Relaxed structures: IrCo5

In IrCo5, every Ir atom was replaced by Ru, Rh or Pt. Each began in the structure of IrCo5, and the atoms and the lattice relaxed within its symmetry.

IrCo5 (P-62m), spin-polarized, relaxed in PBEsol (VASP):
{"group": "P-62m", "cell": {"a": 4.343, "c": 4.053}, "sites": [["Co", "2c", "1/3", "2/3", 0], ["Co", "3g", 0, 0.3418, 0.5], ["Ir", "1a", 0, 0, 0]]}

IrCo5 (P-62m), spin-polarized, relaxed in LDA (GPAW):
{"group": "P-62m", "cell": {"a": 4.301, "c": 3.998}, "sites": [["Co", "2c", "1/3", "2/3", 0], ["Co", "3g", 0, 0.3415, 0.5], ["Ir", "1a", 0, 0, 0]]}

IrCo5 (P-62m), spin-polarized, relaxed in r2SCAN+rVV10 (our DFT code):
{"group": "P-62m", "cell": {"a": 4.384, "c": 4.073}, "sites": [["Co", "2c", "1/3", "2/3", 0], ["Co", "3g", 0, 0.3428, 0.5], ["Ir", "1a", 0, 0, 0]]}

RuCo5 (P-62m), spin-polarized, relaxed in PBEsol (VASP):
{"group": "P-62m", "cell": {"a": 4.306, "c": 3.998}, "sites": [["Co", "2c", "1/3", "2/3", 0], ["Co", "3g", 0, 0.3412, 0.5], ["Ru", "1a", 0, 0, 0]]}

RhCo5 (P-62m), spin-polarized, relaxed in r2SCAN+rVV10 (our DFT code):
{"group": "P-62m", "cell": {"a": 4.377, "c": 4.055}, "sites": [["Co", "2c", "1/3", "2/3", 0], ["Co", "3g", 0, 0.3438, 0.5], ["Rh", "1a", 0, 0, 0]]}

PtCo5 (P-62m), spin-polarized, relaxed in LDA (GPAW) (doubtful):
{"group": "P-62m", "cell": {"a": 4.35, "c": 4.013}, "sites": [["Co", "2c", "1/3", "2/3", 0], ["Co", "3g", 0, 0.347, 0.5], ["Pt", "1a", 0, 0, 0]]}

PtCo5 (P-62m), spin-polarized, relaxed in r2SCAN+rVV10 (our DFT code) (doubtful):
{"group": "P-62m", "cell": {"a": 4.417, "c": 4.064}, "sites": [["Co", "2c", "1/3", "2/3", 0], ["Co", "3g", 0, 0.3468, 0.5], ["Pt", "1a", 0, 0, 0]]}
